Relaxed structures: Ba2HfZrO6

In Ba2HfZrO6, one O atom in 18 (next to 2 Zr) was replaced by F or P. All runs used one cell of 30 atoms, in which the atoms and the lattice relaxed.

F substituting for O (next to 2 Zr) in Ba2HfZrO6 (P4/mmm), 1 in 18, spin-polarized, relaxed in PBE (VASP):
{"group": "C2/m", "cell": {"a": 11.977, "b": 8.426, "c": 9.449, "beta": 108.05}, "sites": [["Ba", "4e", 0.25, 0.25, 0], ["Ba", "8j", 0.0825, 0.2517, 0.3307], ["F", "2c", 0, 0, 0.5], ["Hf", "2a", 0, 0, 0], ["Hf", "4i", 0.1664, 0.5, 0.6664], ["O", "2d", 0, 0.5, 0.5], ["O", "4g", 0, 0.2486, 0], ["O", "4i", 0.0802, 0, 0.83], ["O", "4i", 0.0833, 0.5, 0.8313], ["O", "4i", 0.1659, 0.5, 0.1667], ["O", "4i", 0.1677, 0, 0.1653], ["O", "4i", 0.2473, 0, 0.4974], ["O", "8j", 0.1642, 0.2496, 0.6638], ["Zr", "2b", 0, 0.5, 0], ["Zr", "4i", 0.1763, 0, 0.6757]]}

P substituting for O (next to 2 Zr) in Ba2HfZrO6 (P4/mmm), 1 in 18, spin-polarized, relaxed in PBE (VASP):
{"group": "C2/m", "cell": {"a": 12.21, "b": 8.422, "c": 9.538, "beta": 106.16}, "sites": [["Ba", "4e", 0.25, 0.25, 0], ["Ba", "8j", 0.0801, 0.2569, 0.323], ["Hf", "2a", 0, 0, 0], ["Hf", "4i", 0.1679, 0.5, 0.6621], ["O", "2d", 0, 0.5, 0.5], ["O", "4g", 0, 0.2486, 0], ["O", "4i", 0.0823, 0.5, 0.8285], ["O", "4i", 0.1011, 0, 0.8556], ["O", "4i", 0.1586, 0.5, 0.1528], ["O", "4i", 0.1607, 0, 0.1795], ["O", "4i", 0.2277, 0.5, 0.4787], ["O", "8j", 0.1768, 0.2511, 0.6773], ["P", "2c", 0, 0, 0.5], ["Zr", "2b", 0, 0.5, 0], ["Zr", "4i", 0.1879, 0, 0.6884]]}
